Tetragonal Ba2Ti2Mn2As4O from first principles

This crystal was modelled from Ba2Ti2Fe2As4O (I4/mmm) by replacing Fe by Mn.

PBE: plane-wave DFT (VASP), gave the structure
SevenNet-l3i5: machine-learned potential, relaxed for itself

Computing times, on virtual CPUs of a shared server
Method | k-points | One run
PBE (VASP) | 8×8×8 | 3.8 min on 16 CPUs
SevenNet-l3i5 | n/a | under 1 s on 1 CPU
One run is the wall time to compute the 11-atom cell from scratch, at fixed geometry with those k-points, plus any analysis of its bands, orbitals and charges, which differs between methods.

The density of states is a broadened average over interpolated bands, and can be 20% or more from the value at the Fermi level itself. The formation energy's elemental references include antiferromagnetic fcc Mn. Bulk Ba2Ti2Mn2As4O was computed with parallel spins. At its relaxed geometry under PBE, one antiparallel start ends about 220 meV per magnetic atom lower, so the moment, gap and stability given are not the ground state's.

The crystal is tetragonal, I4/mmm (No. 139), with a = 4.014 Å, c = 27.809 Å. Its sites are O 2a (0, 0, 0); Ti 4c (0, 1/2, 0); Mn 4d (0, 1/2, 1/4); As 4e (0, 0, 0.2987), 4e (0, 0, 0.4350); Ba 4e (0, 0, 0.1309).

Property | PBE | SevenNet-l3i5
Formation energy (eV/atom) | −1.136 | n/a
Spin moment per atom (μB) | 0.35 | n/a
Volume per atom (Å³) | 20.36 | 22.29
Density of states within 0.4 eV of E_F (states/eV per atom) | 0.70 | n/a

It has no band gap in PBE, and the states at the Fermi level are mainly Mn d and Ti d. Local-orbital revPBE in the program SIESTA disagrees on the spin moment per atom, giving 0.65 μB.

At 0 K, SevenNet-l3i5 finds it unstable, with imaginary vibration at the zone centre (down to 129i cm⁻¹).